Relaxed structures from a DFT study of interstitial C in Ga2O3 (C2/m)

They can include metastable forms and reference structures, such as a clean host or a free molecule. Learned potentials proposed many of the starting structures, and made any amorphous part.

A periodic cell (CGa32O48, charge +2), relaxed in r2SCAN:
81
Lattice="7.5168 1.5199 -5.6385 -6.1282 7.5993 -0.0024 4.7396 7.5993 5.6432" pbc="T T T"
O 3.411 6.086 -5.321
Ga 5.241 3.046 -4.591
Ga 5.287 6.034 -4.62
Ga 2.029 9.226 -4.432
O 7.126 3.118 -4.313
O 1.114 7.673 -4.234
Ga 2.128 6.145 -3.969
Ga 8.207 4.566 -3.932
O 4.923 7.587 -3.484
O 4.926 1.526 -3.418
O 4.879 4.558 -3.431
O 4.514 10.296 -3.136
C 3.343 9.679 -3.022
O 2.595 3.025 -2.191
O 2.554 6.124 -2.175
O 8.718 7.593 -2.195
O 2.543 12.129 -2.142
O 3.028 9.217 -1.893
Ga 5.445 4.561 -1.701
Ga -0.61 6.066 -1.675
Ga 5.385 7.56 -1.684
Ga -0.683 9.116 -1.67
Ga 5.385 13.652 -1.663
O 6.424 6.076 -1.381
O 0.349 7.624 -1.357
O 6.41 9.065 -1.368
O 0.321 10.632 -1.373
Ga 5.436 10.587 -1.399
O 6.391 12.117 -1.429
O 0.327 4.523 -1.349
Ga 2.233 1.47 -1.156
Ga 2.206 4.551 -1.076
Ga 8.336 6.103 -1.021
Ga 8.331 9.1 -1.034
Ga 2.191 7.512 -0.882
Ga 2.135 10.771 -0.791
O 4.087 4.574 -0.401
O -1.986 6.011 -0.428
O 4.083 7.572 -0.315
O -2.002 9.101 -0.288
O 10.217 9.114 -0.331
O 4.087 13.674 -0.328
O 4.071 10.72 -0.181
O -4.019 7.53 0.094
O 8.162 7.6 0.334
O 8.124 10.627 0.347
O 2.052 2.967 0.402
O 2.01 6.041 0.398
O 2.001 9.135 0.378
O 1.991 12.212 0.451
Ga -2.145 7.444 0.848
Ga -2.204 10.74 0.883
Ga 3.903 6.091 1.077
Ga 3.907 9.149 1.134
Ga 3.949 12.192 1.149
Ga 3.922 15.214 1.053
O -0.322 4.546 1.4
O 5.787 6.085 1.374
O -0.339 7.589 1.41
O 5.813 9.151 1.381
O -0.376 10.593 1.395
O 5.868 12.209 1.417
Ga 6.802 7.611 1.592
Ga 0.668 6.056 1.703
Ga 0.67 9.101 1.702
Ga 6.827 10.667 1.687
Ga 0.602 12.149 1.683
O 3.551 4.516 2.185
O 3.499 7.607 2.206
O 3.61 13.718 2.227
O 3.547 10.657 2.286
O 1.235 15.177 3.32
O 1.147 12.108 3.413
O 1.16 9.099 3.454
Ga 3.992 7.572 3.959
Ga 4.042 10.605 4.045
O -1.124 13.656 4.233
O 5.041 9.065 4.286
Ga 0.817 13.645 4.462
Ga 0.796 10.624 4.602
O 2.669 10.634 5.294

A periodic cell (CGa32O48, charge +4), relaxed in r2SCAN:
81
Lattice="7.5168 1.5199 -5.6385 -6.1282 7.5993 -0.0024 4.7396 7.5993 5.6432" pbc="T T T"
O 3.399 6.169 -5.312
Ga 1.383 9.155 -5.063
Ga 5.299 6.069 -4.58
Ga 5.163 3.106 -4.462
O 7.053 3.09 -4.176
O 0.963 7.622 -4.173
Ga 8.162 4.541 -3.96
Ga 2.078 6.17 -3.978
O 5.052 7.646 -3.484
O 4.82 1.511 -3.385
O 4.829 4.635 -3.381
C 3.532 9.634 -3.393
O 4.669 10.324 -3.247
O 2.785 9.353 -2.435
O 2.578 3.065 -2.208
O 2.537 6.129 -2.198
O 2.577 12.161 -2.198
O 8.81 7.604 -2.129
Ga 5.463 4.572 -1.67
Ga -0.64 6.02 -1.663
Ga 5.472 7.584 -1.689
Ga -0.675 9.105 -1.668
Ga 5.4 13.692 -1.6
Ga 5.478 10.632 -1.472
O 6.455 9.112 -1.368
O 0.3 10.628 -1.373
O 6.431 12.161 -1.418
O 0.302 4.482 -1.342
O 6.455 6.079 -1.341
O 0.302 7.583 -1.342
Ga 2.257 1.609 -1.1
Ga 2.199 4.58 -1.082
Ga 8.357 6.075 -1.015
Ga 8.338 9.106 -0.999
Ga 2.175 10.74 -0.97
Ga 2.165 7.496 -0.919
O 4.111 4.555 -0.367
O -2.051 6.083 -0.404
O 4.088 7.622 -0.426
O -2.035 9.04 -0.259
O 10.343 9.122 -0.29
O 4.085 10.653 -0.291
O 4.077 13.646 -0.293
O 2.038 9.128 0.228
O 2.058 2.963 0.399
O 2.057 6.006 0.363
O 8.153 7.613 0.391
O 8.133 10.632 0.353
O 2.014 12.14 0.393
Ga -1.864 7.463 0.892
Ga 3.961 6.054 0.99
O -4.224 7.788 1.011
Ga 3.961 9.132 0.983
Ga -2.188 10.727 0.96
Ga 3.911 12.138 1.135
Ga 3.815 15.122 1.152
O -0.293 4.572 1.403
O -0.124 7.58 1.437
O 5.833 9.116 1.45
O -0.342 10.545 1.408
O 5.832 12.211 1.395
O 5.822 6.092 1.453
Ga 0.629 12.117 1.629
Ga 6.842 7.606 1.724
Ga 0.831 9.128 1.688
Ga 6.791 10.677 1.667
Ga 0.804 6.008 1.752
O 3.463 7.596 2.056
O 3.611 4.554 2.23
O 3.589 10.562 2.261
O 3.461 13.623 2.277
O 1.159 12.066 3.38
O 1.277 9.082 3.466
O 1.114 15.19 3.567
Ga 3.873 7.571 3.773
Ga 4.014 10.564 4.054
O -1.133 13.783 4.426
O 5.011 8.955 4.479
Ga 0.85 13.529 4.459
Ga 0.826 10.598 4.592
O 2.664 10.666 5.335

A periodic cell (CGa32O48), relaxed in r2SCAN:
81
Lattice="7.5168 1.5199 -5.6385 -6.1282 7.5993 -0.0024 4.7396 7.5993 5.6432" pbc="T T T"
O 3.46 6.041 -5.281
Ga 5.346 2.992 -4.59
Ga 5.335 6.037 -4.597
O 7.232 3.007 -4.271
O 1.11 7.563 -4.244
Ga 8.201 4.536 -3.997
Ga 2.146 6.067 -3.956
Ga 2.11 9.089 -4.012
O 4.97 7.542 -3.451
O 4.975 1.497 -3.425
O 4.979 4.526 -3.436
O 2.58 3.022 -2.217
O 2.612 6.07 -2.199
O 8.58 7.58 -2.19
O 2.543 9.136 -2.229
O 2.58 12.175 -2.225
Ga 5.395 4.544 -1.653
Ga 5.491 7.582 -1.707
Ga -0.69 9.112 -1.658
Ga 5.441 10.591 -1.672
Ga -0.679 6.051 -1.642
O 0.308 4.523 -1.385
O 0.292 7.59 -1.393
O 6.449 9.092 -1.356
O 0.287 10.64 -1.363
O 6.408 6.042 -1.336
Ga 5.565 13.48 -1.277
O 6.57 11.956 -1.155
Ga 2.185 1.484 -1.077
Ga 2.201 4.54 -1.054
Ga 2.188 7.625 -1.094
Ga 2.205 10.647 -1.057
Ga 8.325 6.071 -1.02
Ga 8.35 9.093 -1.02
O -2.022 6.046 -0.356
O 4.109 7.672 -0.444
O 10.25 9.044 -0.37
O -2.042 9.092 -0.366
O 4.095 10.674 -0.365
O 4.074 4.584 -0.32
O 4.068 13.667 -0.218
O 1.991 2.994 0.306
O 1.996 6.131 0.271
O -4.074 7.558 0.33
O 2.049 9.135 0.324
O 8.157 7.575 0.376
O 8.245 10.574 0.385
O 2.017 12.15 0.353
Ga 3.943 6.253 0.836
Ga -2.186 7.527 1.03
Ga 3.95 9.201 1.014
Ga -2.22 10.499 1.027
Ga 3.894 12.177 1.115
Ga 3.923 15.179 1.089
O -0.276 4.552 1.358
O 5.79 6.069 1.394
O -0.277 7.593 1.353
O 5.857 9.145 1.354
O -0.284 10.597 1.403
O 5.833 12.173 1.423
Ga 0.721 6.079 1.643
Ga 6.867 10.655 1.638
Ga 6.808 7.596 1.657
Ga 0.748 9.095 1.666
Ga 0.677 12.143 1.655
O 3.617 7.708 2.123
O -2.572 8.963 2.214
O 3.555 10.658 2.219
O 3.522 13.678 2.263
O 3.231 5.322 2.35
C -2.575 11.72 2.543
O 1.257 9.061 3.429
O 1.172 12.117 3.428
O 1.171 15.164 3.422
Ga 4.024 7.479 3.902
Ga 4.088 10.574 3.974
O 5.027 9.024 4.24
O -1.072 13.589 4.316
Ga 0.927 10.576 4.586
Ga 0.835 13.642 4.583
O 2.756 10.607 5.289

A periodic cell (CGa32O48, charge +1, atomic moments summing to 0.8 μB), relaxed in r2SCAN:
81
Lattice="7.5168 1.5199 -5.6385 -6.1282 7.5993 -0.0024 4.7396 7.5993 5.6432" pbc="T T T"
O 3.427 6.042 -5.305
Ga 5.334 2.998 -4.591
Ga 5.324 6.031 -4.604
O 7.225 3.005 -4.27
O 1.12 7.546 -4.286
Ga 8.195 4.529 -3.997
Ga 2.11 9.088 -4.019
Ga 2.168 6.064 -3.916
O 4.95 7.54 -3.459
O 4.97 1.5 -3.429
O 4.957 4.527 -3.43
O 2.578 3.039 -2.206
O 2.641 6.061 -2.164
O 8.558 7.581 -2.193
O 2.542 9.135 -2.234
O 2.606 12.189 -2.233
Ga 5.49 7.59 -1.718
Ga -0.661 9.1 -1.675
Ga 5.418 10.595 -1.686
Ga 5.387 4.536 -1.647
Ga -0.677 6.052 -1.647
O 0.323 4.533 -1.381
O 0.319 7.575 -1.403
O 6.438 9.109 -1.368
O 0.291 10.64 -1.354
O 6.39 6.04 -1.327
O 6.558 11.995 -1.27
Ga 2.204 1.479 -1.092
Ga 2.206 7.631 -1.079
Ga 2.212 10.651 -1.062
Ga 5.66 13.546 -1.102
Ga 2.207 4.54 -1.02
Ga 8.308 6.073 -1.022
Ga 8.339 9.098 -1.028
O -2.019 6.036 -0.361
O 4.117 7.681 -0.436
O -2.028 9.068 -0.398
O 10.243 9.052 -0.362
O 4.094 10.683 -0.367
O 4.094 4.552 -0.251
O 4.065 13.674 -0.244
O 2.034 3.005 0.345
O 2.034 6.112 0.318
O -4.076 7.564 0.317
O 2.047 9.136 0.332
O 2.011 12.151 0.346
O 8.15 7.575 0.369
O 8.224 10.592 0.365
Ga 3.968 6.26 0.846
Ga -2.195 7.518 1.015
Ga 3.944 9.189 1.019
Ga -2.187 10.448 0.978
Ga 3.888 12.167 1.102
Ga 3.904 15.182 1.093
O -0.287 7.594 1.331
O -0.285 4.545 1.354
O 5.782 6.061 1.408
O 5.848 9.148 1.362
O -0.313 10.605 1.413
O 5.846 12.186 1.364
Ga 0.695 6.079 1.643
Ga 6.865 10.656 1.646
Ga 6.803 7.598 1.651
Ga 0.736 9.093 1.662
Ga 0.683 12.142 1.654
O 3.619 7.664 2.139
O -2.568 8.977 2.187
O 3.563 10.653 2.218
O 3.534 13.67 2.252
O 3.161 5.206 2.404
C -2.686 11.668 2.619
O 1.261 9.06 3.419
O 1.176 12.121 3.423
O 1.186 15.17 3.405
Ga 4.024 7.535 3.931
Ga 4.085 10.598 3.977
O 5.04 9.056 4.254
O -1.056 13.626 4.253
Ga 0.934 10.573 4.571
Ga 0.861 13.659 4.565
O 2.754 10.61 5.294

A periodic cell (CGa32O48, charge +3, atomic moments summing to 0.7 μB), relaxed in r2SCAN:
81
Lattice="7.5168 1.5199 -5.6385 -6.1282 7.5993 -0.0024 4.7396 7.5993 5.6432" pbc="T T T"
O 3.411 6.118 -5.294
Ga 1.616 9.123 -5.041
Ga 5.302 6.042 -4.588
Ga 5.214 3.055 -4.519
O 7.106 3.032 -4.226
O 1.03 7.622 -4.196
Ga 2.106 6.14 -3.956
Ga 8.192 4.494 -3.948
O 4.985 7.605 -3.476
O 4.862 1.506 -3.394
O 4.861 4.576 -3.403
C 3.485 10.128 -3.163
O 4.739 10.476 -3.199
O 2.931 9.367 -2.385
O 2.569 2.995 -2.163
O 2.539 6.085 -2.17
O 8.772 7.605 -2.16
O 2.542 12.142 -2.15
Ga 5.443 4.574 -1.676
Ga -0.63 6.027 -1.661
Ga 5.415 7.58 -1.694
Ga -0.683 9.101 -1.665
Ga 5.404 13.695 -1.609
O 6.432 6.086 -1.354
O 0.329 7.591 -1.37
O 6.445 9.08 -1.359
O 0.288 10.633 -1.373
Ga 5.535 10.63 -1.354
O 6.44 12.175 -1.386
O 0.306 4.482 -1.345
Ga 2.261 1.478 -1.058
Ga 2.19 4.519 -1.049
Ga 8.343 6.102 -1.008
Ga 8.343 9.106 -1.002
Ga 2.156 7.455 -0.887
Ga 2.104 10.769 -0.855
O 4.1 4.565 -0.363
O -2 6.03 -0.401
O 4.054 7.623 -0.405
O -1.985 9.078 -0.254
O 10.297 9.108 -0.293
O 4.06 10.657 -0.274
O 4.078 13.643 -0.304
O -4.068 7.602 0.31
O 2 9.124 0.259
O 2.065 2.983 0.402
O 2.018 6.001 0.395
O 8.166 7.601 0.368
O 8.131 10.617 0.36
O 2.001 12.177 0.443
Ga -2.073 7.445 0.886
Ga 3.927 6.049 1.021
Ga 3.928 9.136 1.023
Ga -2.176 10.721 0.953
Ga 3.933 12.157 1.147
Ga 3.866 15.156 1.129
O -0.301 4.514 1.419
O 5.796 6.096 1.41
O -0.261 7.573 1.418
O 5.817 9.127 1.4
O -0.334 10.584 1.421
O 5.853 12.181 1.411
Ga 0.704 6.018 1.736
Ga 6.825 7.607 1.663
Ga 0.735 9.098 1.69
Ga 6.825 10.649 1.712
Ga 0.625 12.153 1.697
O 3.446 7.599 2.081
O 3.601 4.54 2.231
O 3.564 10.591 2.259
O 3.532 13.651 2.26
O 1.14 12.136 3.44
O 1.199 15.176 3.425
O 1.221 9.093 3.46
Ga 3.859 7.579 3.807
Ga 4.03 10.565 4.039
O 4.988 8.976 4.394
O -1.157 13.769 4.371
Ga 0.846 13.643 4.543
Ga 0.833 10.636 4.612
O 2.678 10.634 5.322

A periodic cell (CGa32O48, charge +4), relaxed in r2SCAN:
81
Lattice="7.5168 1.5199 -5.6385 -6.1282 7.5993 -0.0024 4.7396 7.5993 5.6432" pbc="T T T"
Ga 5.244 3.041 -4.547
Ga 5.274 6.096 -4.55
O 7.223 3.18 -4.404
O 1.08 7.662 -4.33
Ga 2.004 6.119 -3.985
Ga 2.03 9.197 -3.991
Ga 8.36 4.575 -3.825
O 4.95 1.522 -3.455
O 4.857 4.573 -3.436
O 4.956 7.599 -3.437
O 2.57 6.1 -2.262
O 2.634 3.04 -2.226
O 8.648 7.587 -2.205
O 2.536 9.145 -2.241
O 2.681 12.138 -2.117
Ga 5.381 4.548 -1.682
Ga -0.738 6.023 -1.668
Ga 5.462 7.588 -1.675
Ga -0.716 9.103 -1.675
Ga 5.392 10.649 -1.668
O 6.444 12.176 -1.476
O 0.321 4.523 -1.439
O 6.43 6.044 -1.382
O 0.255 7.57 -1.368
O 6.455 9.151 -1.414
O 0.288 10.64 -1.412
Ga 2.263 1.519 -1.107
Ga 2.231 4.6 -1.12
Ga 2.178 7.589 -1.122
Ga 8.329 6.067 -1.037
Ga 2.197 10.611 -1.047
Ga 8.269 8.947 -0.888
Ga 8.164 12.152 -0.768
Ga -0.287 3.006 -0.632
O 4.067 4.552 -0.352
O -2.095 6.017 -0.37
O 4.092 7.576 -0.411
O 10.158 9.165 -0.408
O 4.106 13.717 -0.377
O -2.039 9.114 -0.34
O 4.12 10.623 -0.268
O 1.927 3.036 0.286
O 2.008 6.095 0.309
O 2.047 9.119 0.291
O 8.086 10.586 0.31
O 2.054 12.139 0.323
O 8.083 13.726 0.294
O 8.134 7.536 0.409
O -4.109 7.656 0.394
Ga 3.96 8.996 0.925
Ga 3.956 12.243 0.946
Ga 3.85 6.061 1.026
Ga -2.268 10.637 1.005
Ga -2.237 7.616 1.085
Ga 3.925 15.194 1.064
O -0.267 4.468 1.275
O -0.361 10.619 1.335
O 5.824 12.151 1.328
O 5.774 6.071 1.428
O -0.33 7.56 1.437
Ga 0.601 9.08 1.403
O 5.805 9.089 1.396
Ga 0.588 12.158 1.408
Ga 0.707 6.04 1.638
Ga 6.8 7.57 1.725
Ga 6.758 10.62 1.707
O 3.464 4.54 2.173
O 3.521 7.598 2.162
O -2.624 9.144 2.207
O 3.595 13.656 2.182
O 3.326 10.626 2.281
C 2.207 10.629 2.85
O 1.55 9.525 3.133
O 1.554 11.738 3.135
O 1.228 15.146 3.458
Ga 4.006 7.635 3.931
Ga -2.113 12.19 3.917
O 5.087 9.103 4.202
O -1.069 13.69 4.182
Ga 0.738 13.836 4.773
O 2.626 10.636 5.357

A periodic cell (CGa32O48, charge +2), relaxed in r2SCAN:
81
Lattice="7.5168 1.5199 -5.6385 -6.1282 7.5993 -0.0024 4.7396 7.5993 5.6432" pbc="T T T"
O 3.448 6.094 -5.322
Ga 1.673 9.105 -4.94
Ga 5.332 6.016 -4.689
Ga 5.225 3.075 -4.542
O 7.145 3.035 -4.208
O 0.903 7.628 -4.232
Ga 8.207 4.514 -3.937
Ga 2.177 6.291 -3.897
O 4.837 1.556 -3.413
O 4.892 4.615 -3.411
O 4.792 7.7 -3.287
C 3.4 7.908 -3.213
O 3.053 8.77 -2.366
O 2.52 3.047 -2.195
O 8.72 7.632 -2.152
O 2.581 12.145 -2.174
O 2.49 6.013 -2.063
Ga -0.655 9.137 -1.705
Ga 5.4 10.673 -1.681
Ga 5.409 4.567 -1.65
Ga -0.672 6.073 -1.629
Ga 5.438 13.73 -1.564
Ga 5.5 7.628 -1.464
O 6.437 6.08 -1.364
O 0.317 7.614 -1.369
O 6.432 9.172 -1.359
O 0.346 10.655 -1.427
O 6.405 12.181 -1.363
O 0.252 4.527 -1.293
Ga 2.261 1.53 -1.101
Ga 2.165 4.499 -0.978
Ga 8.358 6.102 -1.037
Ga 8.328 9.164 -1.009
Ga 2.148 7.478 -0.865
Ga 2.164 10.789 -0.882
O -1.992 9.16 -0.389
O 4.067 10.638 -0.364
O 4.106 4.549 -0.308
O -1.996 6.117 -0.266
O 4.087 7.571 -0.288
O 10.238 9.163 -0.315
O 4.062 13.679 -0.31
O -4.059 7.638 0.267
O 2.016 9.137 0.257
O 2.029 3.03 0.393
O 8.128 7.631 0.355
O 8.134 10.668 0.36
O 2.038 12.207 0.412
O 2.013 6.034 0.45
Ga -2.121 7.728 0.933
Ga 3.945 9.16 1.017
Ga 3.928 6.057 1.076
Ga -2.189 10.686 1.084
Ga 3.977 12.216 1.115
Ga 3.792 15.183 1.128
O 5.819 6.125 1.42
O -0.28 7.595 1.412
O 5.827 9.175 1.399
O -0.265 10.654 1.357
O 5.872 12.307 1.427
O -0.343 4.548 1.479
Ga 0.684 6.056 1.739
Ga 6.818 7.65 1.679
Ga 0.717 9.134 1.672
Ga 6.796 10.74 1.671
Ga 0.68 12.197 1.689
O 3.467 7.638 2.131
O -2.529 9.134 2.173
O 3.594 10.646 2.212
O 3.608 4.593 2.283
O 3.479 13.672 2.283
O 1.205 9.138 3.439
O 1.162 12.179 3.448
O 1.221 15.2 3.418
Ga 3.879 7.624 3.859
Ga 4.041 10.599 3.997
O 5.001 9.034 4.375
O -1.136 13.809 4.416
Ga 0.786 10.655 4.603
Ga 0.87 13.688 4.562
O 2.693 10.628 5.287

A periodic cell (CGa32O48, charge +1, atomic moments summing to 0.7 μB), relaxed in r2SCAN:
81
Lattice="7.5168 1.5199 -5.6385 -6.1282 7.5993 -0.0024 4.7396 7.5993 5.6432" pbc="T T T"
O 3.423 6.063 -5.302
Ga 5.307 6.04 -4.678
Ga 5.319 3.054 -4.565
O 1.106 7.579 -4.264
O 7.244 3.031 -4.204
Ga 2.1 9.098 -4.136
Ga 8.222 4.58 -3.967
Ga 2.122 6.066 -3.948
O 4.593 7.803 -3.723
O 4.965 1.528 -3.438
O 4.963 4.598 -3.424
C 4.277 8.36 -2.537
O 2.908 8.796 -2.404
O 2.564 3.05 -2.237
O 2.57 6.055 -2.159
O 8.742 7.604 -2.19
O 2.571 12.161 -2.189
Ga 5.439 4.606 -1.652
Ga -0.665 6.093 -1.676
Ga -0.651 9.154 -1.697
Ga 5.42 10.539 -1.743
Ga 5.459 13.634 -1.625
O 0.294 4.563 -1.363
O 6.432 6.135 -1.365
O 0.337 7.628 -1.388
O 0.37 10.666 -1.432
O 6.415 12.089 -1.402
Ga 5.49 7.69 -1.211
O 6.577 9.173 -1.244
Ga 2.194 1.546 -1.12
Ga 2.204 4.528 -1.03
Ga 8.363 6.112 -1.039
Ga 8.437 9.145 -1.046
Ga 2.191 7.497 -0.92
Ga 2.208 10.746 -0.912
O -2.008 6.09 -0.375
O -2.008 9.173 -0.435
O 4.084 10.599 -0.39
O 4.108 4.556 -0.342
O 10.258 9.123 -0.303
O 4.113 13.668 -0.339
O 4.031 7.542 -0.07
O -4.116 7.688 0.205
O 2.023 3.064 0.347
O 2.01 9.132 0.289
O 1.994 6.037 0.409
O 8.195 7.587 0.366
O 8.21 10.667 0.373
O 2.049 12.199 0.385
Ga -2.163 7.72 0.84
Ga -2.191 10.695 1.018
Ga 3.963 12.179 1.047
Ga 3.932 15.196 1.059
Ga 3.886 6.082 1.195
Ga 3.894 9.105 1.151
O -0.27 10.661 1.334
O -0.352 4.576 1.434
O 5.83 6.096 1.404
O -0.318 7.611 1.39
O 5.825 9.096 1.392
O 5.852 12.159 1.374
Ga 6.836 10.626 1.627
Ga 0.661 6.087 1.712
Ga 6.871 7.596 1.674
Ga 0.691 9.135 1.662
Ga 0.698 12.181 1.686
O -2.533 9.167 2.109
O 3.565 4.548 2.247
O 3.554 10.664 2.192
O 3.586 13.683 2.21
O 3.471 7.615 2.325
O 1.233 9.141 3.414
O 1.189 12.148 3.447
O 1.232 15.198 3.415
Ga 4.069 7.595 4.036
Ga 4.03 10.656 3.968
O 5.028 9.143 4.257
O -1.076 13.658 4.272
Ga 0.793 10.62 4.593
Ga 0.83 13.682 4.562
O 2.72 10.636 5.29

A periodic cell (CGa32O48, charge +1, atomic moments summing to 0.7 μB), relaxed in r2SCAN:
81
Lattice="7.5168 1.5199 -5.6385 -6.1282 7.5993 -0.0024 4.7396 7.5993 5.6432" pbc="T T T"
O 3.403 6.078 -5.286
Ga 5.328 3.016 -4.545
Ga 5.216 6.018 -4.51
O 7.218 3.056 -4.249
O 1.052 7.576 -4.247
Ga 2.059 6.065 -3.994
Ga 2.037 9.112 -3.973
Ga 8.231 4.598 -3.924
O 4.957 1.452 -3.422
O 4.901 4.496 -3.383
O 4.89 7.576 -3.408
C 8.82 6.99 -2.584
O 2.607 6.024 -2.255
O 2.534 3.023 -2.183
O 2.529 9.026 -2.207
O 2.534 11.946 -2.168
Ga -0.897 6.045 -1.84
Ga 5.465 7.546 -1.661
Ga 5.433 4.473 -1.629
Ga -0.733 9.013 -1.629
Ga 5.415 10.615 -1.644
O 6.423 6.002 -1.382
O 6.437 9.093 -1.408
O 0.232 4.652 -1.263
O 0.238 7.437 -1.288
O 0.259 10.529 -1.34
O 6.429 12.123 -1.326
Ga 2.261 4.536 -1.067
Ga 2.285 7.523 -1.09
Ga 2.194 1.512 -1.023
Ga 8.311 5.856 -0.989
Ga 2.164 10.495 -1.01
Ga 8.283 9.244 -0.924
O 10.218 9.109 -0.357
O 4.11 13.617 -0.363
O 4.108 4.529 -0.322
O -1.998 6.063 -0.323
O 4.132 7.55 -0.35
O -2.081 9.107 -0.336
O 4.097 10.565 -0.32
O 2.052 6.057 0.251
O 8.157 7.6 0.258
O 2.018 3.067 0.377
O -4.126 7.573 0.366
O 2.039 9.029 0.382
O 8.163 10.648 0.417
O 2.022 12.053 0.374
Ga 0.249 6.053 0.596
Ga 3.931 12.081 1.017
Ga 3.912 15.186 0.962
Ga 3.966 6.059 1.054
Ga -2.297 7.613 1.112
Ga 3.951 9.083 1.071
Ga -2.202 10.621 1.059
O -0.401 4.537 1.401
O 5.884 6.045 1.373
O -0.4 7.589 1.35
O 5.867 9.084 1.371
O -0.293 10.573 1.416
O 5.807 12.138 1.42
Ga 6.875 7.567 1.657
Ga 0.705 9.028 1.704
Ga 6.806 10.621 1.696
Ga 0.691 12.099 1.697
O 3.442 13.65 2.075
O 3.629 4.556 2.223
O 3.655 7.573 2.206
O -2.62 9.128 2.239
O 3.603 10.619 2.252
O 1.337 6.679 3.073
O 1.202 15.182 3.447
O 1.166 9.171 3.475
O 1.208 12.18 3.46
Ga 4.059 7.61 3.988
Ga 4.033 10.655 4.045
Ga -2.048 12.129 3.996
O 5.039 9.132 4.296
O -1.099 13.674 4.297
Ga 0.828 10.666 4.604
Ga 0.795 13.684 4.617
O 2.683 10.62 5.33

A periodic cell (CGa32O48), relaxed in r2SCAN:
81
Lattice="7.5168 1.5199 -5.6385 -6.1282 7.5993 -0.0024 4.7396 7.5993 5.6432" pbc="T T T"
O 3.404 6.087 -5.317
Ga 5.313 6.03 -4.664
Ga 5.251 3.04 -4.579
O 7.139 3.126 -4.38
O 1.108 7.654 -4.239
Ga 2.067 9.223 -4.178
Ga 8.199 4.583 -3.986
Ga 2.121 6.129 -3.951
O 5.085 7.516 -3.543
O 4.95 1.525 -3.393
O 4.901 4.56 -3.447
O 4.466 10.318 -3.153
C 3.11 9.715 -2.63
O 2.581 3.016 -2.197
O 2.571 6.042 -2.164
O 8.678 7.656 -2.206
O 2.537 12.4 -2.24
O 3.462 8.57 -1.964
Ga 5.424 4.597 -1.691
Ga -0.632 6.098 -1.675
Ga 5.235 7.63 -1.69
Ga -0.661 9.139 -1.631
Ga 5.38 13.662 -1.638
Ga 5.424 10.596 -1.525
O 0.308 4.538 -1.4
O 6.348 6.144 -1.376
O 0.384 7.632 -1.392
O 6.39 9.072 -1.363
O 0.315 10.677 -1.39
O 6.392 12.134 -1.42
Ga 2.21 1.48 -1.107
Ga 2.27 10.805 -1.145
Ga 2.194 4.529 -1.043
Ga 8.259 6.181 -1.025
Ga 8.296 9.132 -1.042
Ga 2.267 7.501 -0.891
O 4.085 4.544 -0.375
O -2.016 6.072 -0.443
O -2.013 9.113 -0.28
O 10.186 9.124 -0.316
O 4.071 13.709 -0.327
O 4.127 10.698 -0.222
O 4.165 7.449 -0.111
O -4.076 7.563 0.181
O 2.047 9.102 0.321
O 2.016 12.182 0.336
O 2.053 2.982 0.369
O 2.001 6.022 0.415
O 8.145 7.619 0.362
O 8.121 10.636 0.356
Ga -2.2 10.713 0.92
Ga -2.241 7.51 0.977
Ga 3.896 9.111 1.094
Ga 3.918 12.179 1.083
Ga 3.919 15.215 1.069
Ga 3.909 6.067 1.16
O -0.302 4.553 1.276
O 5.824 6.035 1.445
O -0.346 7.631 1.369
O 5.803 9.141 1.404
O -0.351 10.583 1.396
O 5.846 12.206 1.403
Ga 6.774 7.596 1.618
Ga 0.73 9.098 1.646
Ga 0.684 12.113 1.636
Ga 0.614 6.08 1.691
Ga 6.802 10.661 1.684
O 3.562 4.495 2.21
O 3.513 10.649 2.238
O 3.579 13.701 2.216
O 3.483 7.605 2.287
O 1.137 9.12 3.433
O 1.155 12.124 3.407
O 1.199 15.195 3.359
Ga 4.008 7.592 4.025
Ga 4.019 10.628 3.995
O 5.033 9.109 4.252
O -1.119 13.66 4.254
Ga 0.822 13.666 4.501
Ga 0.785 10.639 4.583
O 2.656 10.636 5.261
